Relaxed structures: LaYO2Te

In LaYO2Te, every Y atom was replaced by Sc or Bi. Each began in the structure of LaYO2Te, and the atoms and the lattice relaxed within its symmetry.

LaYO2Te (I4mm), relaxed in PBEsol (our DFT code):
{"group": "I4mm", "cell": {"a": 3.983, "c": 12.664}, "sites": [["La", "2a", 0, 0, 0.9986], ["O", "4b", 0, 0.5, 0.0971], ["Te", "2a", 0, 0, 0.3364], ["Y", "2a", 0, 0, 0.6781]]}

LaYO2Te (I4mm), relaxed in SCAN+rVV10 (VASP):
{"group": "I4mm", "cell": {"a": 4.01, "c": 12.772}, "sites": [["La", "2a", 0, 0, 0.9997], ["O", "4b", 0, 0.5, 0.0969], ["Te", "2a", 0, 0, 0.3357], ["Y", "2a", 0, 0, 0.678]]}

LaScO2Te (I4mm), unstable to distortion according to a learned potential, relaxed in LDA (VASP):
{"group": "I4mm", "cell": {"a": 3.849, "c": 12.265}, "sites": [["La", "2a", 0, 0, 0.9954], ["O", "4b", 0, 0.5, 0.1037], ["Sc", "2a", 0, 0, 0.6717], ["Te", "2a", 0, 0, 0.3328]]}

LaScO2Te (I4mm), unstable to distortion according to a learned potential, relaxed in r2SCAN (our DFT code):
{"group": "I4mm", "cell": {"a": 3.918, "c": 12.578}, "sites": [["La", "2a", 0, 0, 0.996], ["O", "4b", 0, 0.5, 0.1035], ["Sc", "2a", 0, 0, 0.6686], ["Te", "2a", 0, 0, 0.3356]]}

LaScO2Te (I4mm), unstable to distortion according to a learned potential, relaxed in SCAN+rVV10 (VASP):
{"group": "I4mm", "cell": {"a": 3.906, "c": 12.503}, "sites": [["La", "2a", 0, 0, 0.9968], ["O", "4b", 0, 0.5, 0.1031], ["Sc", "2a", 0, 0, 0.6705], ["Te", "2a", 0, 0, 0.3337]]}

LaScO2Te (I4mm), unstable to distortion according to a learned potential, relaxed in HSE06 (VASP):
{"group": "I4mm", "cell": {"a": 3.909, "c": 12.562}, "sites": [["La", "2a", 0, 0, 0.9964], ["O", "4b", 0, 0.5, 0.1031], ["Sc", "2a", 0, 0, 0.6686], ["Te", "2a", 0, 0, 0.336]]}

LaBiO2Te (I4mm), relaxed in PBEsol (our DFT code):
{"group": "I4mm", "cell": {"a": 4.038, "c": 12.657}, "sites": [["Bi", "2a", 0, 0, 0.6851], ["La", "2a", 0, 0, 0.9947], ["O", "4b", 0, 0.5, 0.0933], ["Te", "2a", 0, 0, 0.341]]}

LaBiO2Te (I4mm), relaxed in LDA (VASP):
{"group": "I4mm", "cell": {"a": 4.009, "c": 12.532}, "sites": [["Bi", "2a", 0, 0, 0.6857], ["La", "2a", 0, 0, 0.9941], ["O", "4b", 0, 0.5, 0.0933], ["Te", "2a", 0, 0, 0.3409]]}

LaBiO2Te (I4mm), relaxed in SCAN+rVV10 (VASP):
{"group": "I4mm", "cell": {"a": 4.059, "c": 12.762}, "sites": [["Bi", "2a", 0, 0, 0.6845], ["La", "2a", 0, 0, 0.9957], ["O", "4b", 0, 0.5, 0.0933], ["Te", "2a", 0, 0, 0.3404]]}

LaBiO2Te (I4mm), relaxed in HSE06 (VASP):
{"group": "I4mm", "cell": {"a": 4.051, "c": 12.852}, "sites": [["Bi", "2a", 0, 0, 0.6819], ["La", "2a", 0, 0, 0.9951], ["O", "4b", 0, 0.5, 0.094], ["Te", "2a", 0, 0, 0.3424]]}

LaBiO2Te (I4mm), held on the lattice of LaYO2Te, relaxed in PBEsol (our DFT code):
{"group": "I4mm", "cell": {"a": 3.983, "c": 12.664}, "sites": [["Bi", "2a", 0, 0, 0.6863], ["La", "2a", 0, 0, 0.9931], ["O", "4b", 0, 0.5, 0.0936], ["Te", "2a", 0, 0, 0.3408]]}

LaBiO2Te (I4mm), held on the lattice of LaYO2Te, relaxed in LDA (VASP):
{"group": "I4mm", "cell": {"a": 3.951, "c": 12.542}, "sites": [["Bi", "2a", 0, 0, 0.687], ["La", "2a", 0, 0, 0.9924], ["O", "4b", 0, 0.5, 0.0936], ["Te", "2a", 0, 0, 0.3407]]}

LaBiO2Te (I4mm), held on the lattice of LaYO2Te, relaxed in r2SCAN (our DFT code):
{"group": "I4mm", "cell": {"a": 4.024, "c": 12.847}, "sites": [["Bi", "2a", 0, 0, 0.683], ["La", "2a", 0, 0, 0.9932], ["O", "4b", 0, 0.5, 0.0943], ["Te", "2a", 0, 0, 0.3426]]}

LaBiO2Te (I4mm), held on the lattice of LaYO2Te, relaxed in SCAN+rVV10 (VASP):
{"group": "I4mm", "cell": {"a": 4.01, "c": 12.771}, "sites": [["Bi", "2a", 0, 0, 0.6855], ["La", "2a", 0, 0, 0.9942], ["O", "4b", 0, 0.5, 0.0936], ["Te", "2a", 0, 0, 0.3404]]}

LaBiO2Te (I4mm), held on the lattice of LaYO2Te, relaxed in HSE06 (VASP):
{"group": "I4mm", "cell": {"a": 4.009, "c": 12.827}, "sites": [["Bi", "2a", 0, 0, 0.6831], ["La", "2a", 0, 0, 0.9938], ["O", "4b", 0, 0.5, 0.0942], ["Te", "2a", 0, 0, 0.3421]]}
